Crystal record: VRhNiZn (P4mm)

The starting structure is a calculated one from the Alexandria database (agm005185460).

Structure relaxed by r2SCAN in our DFT code. Also run on that structure: the hybrid HSE06 (our DFT code). Relaxed separately: PBEsol (our DFT code) and the machine-learned potential PET-OMat-S.

Computing times, on virtual CPUs of a shared AMD EPYC server
Method | k-points | One run
r2SCAN (our DFT code) | 13×13×5 | 40 s on 1 CPU
PBEsol (our DFT code) | 13×13×5 | 26 s on 1 CPU
SCAN+rVV10 (VASP) | 13×13×5 | not given
r2SCAN (our DFT code, second run) | 13×13×5 | 25 s on 1 CPU
HSE06 (our DFT code) | 12×12×5 | 67 s on 4 CPUs
PET-OMat-S | n/a | under 1 s on 1 CPU
PBEsol+DMFT (w2dynamics) | 12×12×6 | not given
One run is the wall time to compute the 4-atom cell from scratch, at fixed geometry with those k-points, plus any analysis of its bands, orbitals and charges, which differs between methods. DMFT's k-points and times are for primitive cells, which can have fewer atoms, and one run covers its bands and all the iterations of its loop.

The properties listed below are for a state with no moment on Ni. The Fermi velocity is from interpolated bands, which at times puts it 10 to 20% too low. HSE06 tends to make a metal's bands too wide and its moments too large, so a GGA is often nearer to measurement. The density of states is a broadened average over interpolated bands, and can be 20% or more from the value at the Fermi level itself.

The crystal is tetragonal (P4mm). Its primitive cell in fractional coordinates:
a, b, c = 2.731, 2.731, 6.75 Å; α, β, γ = 90°, 90°, 90°
V 0 0 0.0006
Ni 0.5 0.5 0.2438
Zn 0 0 0.4815
Rh 0.5 0.5 0.748

Property | Method and value
Formation energy (eV/atom) | r2SCAN gives −0.308, PBEsol gives −0.306, PET-OMat-S gives −0.295
Volume per atom (Å³) | r2SCAN gives 12.58, PBEsol gives 12.43, PET-OMat-S gives 12.99
Bulk modulus (GPa) | PBEsol gives 203, PET-OMat-S gives 169
Density of states at E_F (states/eV per atom) | r2SCAN gives 0.91, HSE06 gives 0.70, PBEsol gives 0.90
Shear modulus (GPa) | PBEsol gives 78, PET-OMat-S gives 56
Debye temperature from elasticity (K) | PBEsol gives 417, PET-OMat-S gives 358
Highest phonon at Γ (cm⁻¹) | PBEsol gives 284, PET-OMat-S gives 253
Mean Fermi velocity (10⁵ m/s) | r2SCAN gives 3.0, HSE06 gives 4.0, PBEsol gives 3.0

It has no band gap in r2SCAN, and the states at the Fermi level are mainly V d and Ni d. It has none in HSE06 either. r2SCAN in the program GPAW has no result, as it didn't converge within the allowed steps. Dynamical mean-field theory (PBEsol+DMFT in w2dynamics; U = 8.5 eV and J = 0.93 eV on Ni d; U = 4.5 eV and J = 0.67 eV on Rh d; U = 4.9 eV and J = 0.64 eV on V d) describes the paramagnet at 600 K. Such results depend on U and J. The paramagnet is a Fermi liquid. It has a mass enhancement of 1.4 and no large unscreened d moment.

At 0 K, PBEsol finds no imaginary vibration at the zone centre.